Computed properties of KTcO3 (P21/m)

The starting structure is a calculated one from the Alexandria database (agm003128432).

Our DFT code relaxed the cell in PBEsol, with our DFT code's soft PAW datasets, plane waves to 500 eV, Gaussian smearing of 0.02 eV. That geometry also served for the hybrid HSE06 (our DFT code) and r2SCAN (VASP). A copy was also relaxed with the machine-learned potential SevenNet-l3i5.

Computing times, on virtual CPUs of a shared Intel Xeon server
Method | k-points | One run
PBEsol (our DFT code) | 5×5×4 | 86 s on 1 CPU
r2SCAN (VASP) | 5×5×4 | not given
HISS (our DFT code) | 3×3×2 | 2.7 min on 1 CPU
HSE06 (our DFT code) | 3×3×2 | 2.7 min on 1 CPU
SevenNet-l3i5 | n/a | 1 s on 1 CPU
One run is the wall time to compute the 10-atom cell from scratch, at fixed geometry with those k-points, plus any analysis of its bands, orbitals and charges, which differs between methods. Semilocal runs correct the energies, forces and stresses of HISS (our DFT code) and HSE06 (our DFT code) for a coarse k-mesh, and a single run's time leaves them out.

The HSE06 k-mesh is coarse, which can put its gap about 0.05 eV off.

data_KTcO3
_symmetry_space_group_name_H-M 'P21/m'
_symmetry_Int_Tables_number 11
_cell_length_a 5.961
_cell_length_b 5.396
_cell_length_c 7.036
_cell_angle_alpha 90
_cell_angle_beta 112.24
_cell_angle_gamma 90
loop_
_atom_site_label
_atom_site_fract_x
_atom_site_fract_y
_atom_site_fract_z
O1 0.7288 0.25 0.3701
O2 0.314 0.0018 0.0237
K1 0.087 0.75 0.2248
Tc1 0.5681 0.25 0.1122

K has 5 O at 2.64 to 2.72 Å; Tc has 5 O at 1.70 to 1.94 Å.

Property | Method and value
Band gap (eV) | PBEsol gives 0.88, HSE06 gives 2.51, r2SCAN gives 1.16
Formation energy (eV/atom) | PBEsol gives −1.646, SevenNet-l3i5 gives −1.570
Volume per atom (Å³) | PBEsol gives 20.95, SevenNet-l3i5 gives 21.48
Harmonic-mean electron mass (m_e) | HSE06 gives 1.855, r2SCAN gives 2.034
Harmonic-mean hole mass (m_e) | HSE06 gives 4.79
Highest TO phonon at Γ (cm⁻¹) | PBEsol gives 937, SevenNet-l3i5 gives 887

In PBEsol the gap is direct; the valence edge is mainly Tc d; the conduction edge is mainly Tc d and O p. The hybrid HISS in our DFT code disagrees on the band gap, giving 3.45 eV.

At 0 K, PBEsol finds almost no stiffness against one strain.